Relaxed structures: Ti4GaC2

One point defect at a time was put into Ti4GaC2: Ti vacancy (14-fold site); Ga-on-Ti antisite (14-fold site). The perfect cell has 42 atoms. Its lattice was held, and the atoms relaxed.

Ti4GaC2 (Cmcm), relaxed in r2SCAN+SOC:
{"group": "Cmcm", "cell": {"a": 3.152, "b": 10.479, "c": 11.01}, "sites": [["C", "8f", 0, 0.3652, 0.0593], ["Ga", "4c", 0, 0.1108, 0.25], ["Ti", "4a", 0, 0, 0], ["Ti", "4c", 0, 0.4163, 0.25], ["Ti", "8f", 0, 0.259, 0.6043]]}

A neutral Ti vacancy (14-fold site) in Ti4GaC2 (Cmcm), 42-atom cell, relaxed in r2SCAN:
{"group": "Amm2", "cell": {"a": 11.011, "b": 9.455, "c": 10.479}, "sites": [["C", "4c", 0.1928, 0, 0.6984], ["C", "4c", 0.3, 0, 0.9699], ["C", "8f", 0.1931, 0.1672, 0.1973], ["C", "8f", 0.3112, 0.1688, 0.4671], ["Ga", "2a", 0, 0, 0.443], ["Ga", "2b", 0.5, 0, 0.2195], ["Ga", "4d", 0, 0.1679, 0.9437], ["Ga", "4e", 0.5, 0.1481, 0.7413], ["Ti", "2a", 0, 0, 0.7477], ["Ti", "4c", 0.1434, 0, 0.0758], ["Ti", "4c", 0.2497, 0, 0.3334], ["Ti", "4c", 0.3565, 0, 0.5902], ["Ti", "4d", 0, 0.168, 0.2485], ["Ti", "4e", 0.5, 0.1575, 0.4113], ["Ti", "8f", 0.1472, 0.1652, 0.5738], ["Ti", "8f", 0.25, 0.1651, 0.833], ["Ti", "8f", 0.3565, 0.1657, 0.0909]]}

A neutral Ti vacancy (14-fold site) in Ti4GaC2 (Cmcm), 42-atom cell, relaxed in PBEsol:
{"group": "Amm2", "cell": {"a": 10.944, "b": 9.387, "c": 10.392}, "sites": [["C", "4c", 0.1924, 0, 0.6988], ["C", "4c", 0.3025, 0, 0.9688], ["C", "8f", 0.1929, 0.1671, 0.1976], ["C", "8f", 0.3113, 0.1685, 0.4667], ["Ga", "2a", 0, 0, 0.4434], ["Ga", "2b", 0.5, 0, 0.22], ["Ga", "4d", 0, 0.1677, 0.9437], ["Ga", "4e", 0.5, 0.1471, 0.7424], ["Ti", "2a", 0, 0, 0.7474], ["Ti", "4c", 0.1444, 0, 0.0753], ["Ti", "4c", 0.2499, 0, 0.3331], ["Ti", "4c", 0.356, 0, 0.5906], ["Ti", "4d", 0, 0.1673, 0.2479], ["Ti", "4e", 0.5, 0.1578, 0.4116], ["Ti", "8f", 0.1476, 0.1655, 0.5734], ["Ti", "8f", 0.2495, 0.1652, 0.833], ["Ti", "8f", 0.3566, 0.1662, 0.0913]]}

A neutral Ti vacancy (14-fold site) in Ti4GaC2 (Cmcm), 42-atom cell, relaxed in r2SCAN+SOC:
{"group": "Amm2", "cell": {"a": 11.01, "b": 9.456, "c": 10.479}, "sites": [["C", "4c", 0.1928, 0, 0.6984], ["C", "4c", 0.3, 0, 0.9699], ["C", "8f", 0.1931, 0.1672, 0.1973], ["C", "8f", 0.3112, 0.1688, 0.4671], ["Ga", "2a", 0, 0, 0.443], ["Ga", "2b", 0.5, 0, 0.2194], ["Ga", "4d", 0, 0.1679, 0.9437], ["Ga", "4e", 0.5, 0.148, 0.7414], ["Ti", "2a", 0, 0, 0.7477], ["Ti", "4c", 0.1434, 0, 0.0758], ["Ti", "4c", 0.2497, 0, 0.3334], ["Ti", "4c", 0.3565, 0, 0.5902], ["Ti", "4d", 0, 0.1679, 0.2484], ["Ti", "4e", 0.5, 0.1574, 0.4112], ["Ti", "8f", 0.1472, 0.1651, 0.5738], ["Ti", "8f", 0.25, 0.1651, 0.833], ["Ti", "8f", 0.3565, 0.1658, 0.0909]]}

A neutral Ga-on-Ti antisite (14-fold site) in Ti4GaC2 (Cmcm), 42-atom cell, relaxed in r2SCAN:
{"group": "Amm2", "cell": {"a": 11.011, "b": 9.455, "c": 10.479}, "sites": [["C", "4c", 0.1924, 0, 0.6972], ["C", "4c", 0.3019, 0, 0.9706], ["C", "8f", 0.1912, 0.1672, 0.1982], ["C", "8f", 0.3098, 0.1699, 0.4667], ["Ga", "2a", 0, 0, 0.4431], ["Ga", "2b", 0.5, 0, 0.2302], ["Ga", "2b", 0.5, 0, 0.9357], ["Ga", "4d", 0, 0.1665, 0.9436], ["Ga", "4e", 0.5, 0.1547, 0.7254], ["Ti", "2a", 0, 0, 0.7476], ["Ti", "4c", 0.144, 0, 0.0758], ["Ti", "4c", 0.2493, 0, 0.3319], ["Ti", "4c", 0.3545, 0, 0.5862], ["Ti", "4d", 0, 0.1678, 0.2495], ["Ti", "4e", 0.5, 0.1723, 0.4139], ["Ti", "8f", 0.146, 0.1658, 0.5734], ["Ti", "8f", 0.2483, 0.166, 0.832], ["Ti", "8f", 0.3554, 0.1663, 0.0936]]}

A neutral Ga-on-Ti antisite (14-fold site) in Ti4GaC2 (Cmcm), 42-atom cell, relaxed in PBEsol:
{"group": "Amm2", "cell": {"a": 10.944, "b": 9.387, "c": 10.392}, "sites": [["C", "4c", 0.1917, 0, 0.6977], ["C", "4c", 0.3027, 0, 0.9697], ["C", "8f", 0.1909, 0.1671, 0.1986], ["C", "8f", 0.3098, 0.1695, 0.4664], ["Ga", "2a", 0, 0, 0.4433], ["Ga", "2b", 0.5, 0, 0.2293], ["Ga", "2b", 0.5, 0, 0.9357], ["Ga", "4d", 0, 0.1665, 0.9437], ["Ga", "4e", 0.5, 0.1559, 0.7246], ["Ti", "2a", 0, 0, 0.7477], ["Ti", "4c", 0.1443, 0, 0.0755], ["Ti", "4c", 0.2497, 0, 0.332], ["Ti", "4c", 0.3536, 0, 0.5872], ["Ti", "4d", 0, 0.1675, 0.2493], ["Ti", "4e", 0.5, 0.1711, 0.4147], ["Ti", "8f", 0.1461, 0.166, 0.5732], ["Ti", "8f", 0.2484, 0.166, 0.8318], ["Ti", "8f", 0.3548, 0.1665, 0.0937]]}

A neutral Ga-on-Ti antisite (14-fold site) in Ti4GaC2 (Cmcm), 42-atom cell, relaxed in r2SCAN+SOC:
{"group": "Amm2", "cell": {"a": 11.01, "b": 9.456, "c": 10.479}, "sites": [["C", "4c", 0.1924, 0, 0.6972], ["C", "4c", 0.3019, 0, 0.9706], ["C", "8f", 0.1913, 0.1672, 0.1982], ["C", "8f", 0.3098, 0.1699, 0.4667], ["Ga", "2a", 0, 0, 0.4431], ["Ga", "2b", 0.5, 0, 0.2302], ["Ga", "2b", 0.5, 0, 0.9358], ["Ga", "4d", 0, 0.1665, 0.9436], ["Ga", "4e", 0.5, 0.1547, 0.7254], ["Ti", "2a", 0, 0, 0.7476], ["Ti", "4c", 0.144, 0, 0.0758], ["Ti", "4c", 0.2493, 0, 0.3319], ["Ti", "4c", 0.3546, 0, 0.5862], ["Ti", "4d", 0, 0.1678, 0.2495], ["Ti", "4e", 0.5, 0.1723, 0.4139], ["Ti", "8f", 0.146, 0.1658, 0.5734], ["Ti", "8f", 0.2483, 0.166, 0.8319], ["Ti", "8f", 0.3554, 0.1663, 0.0936]]}
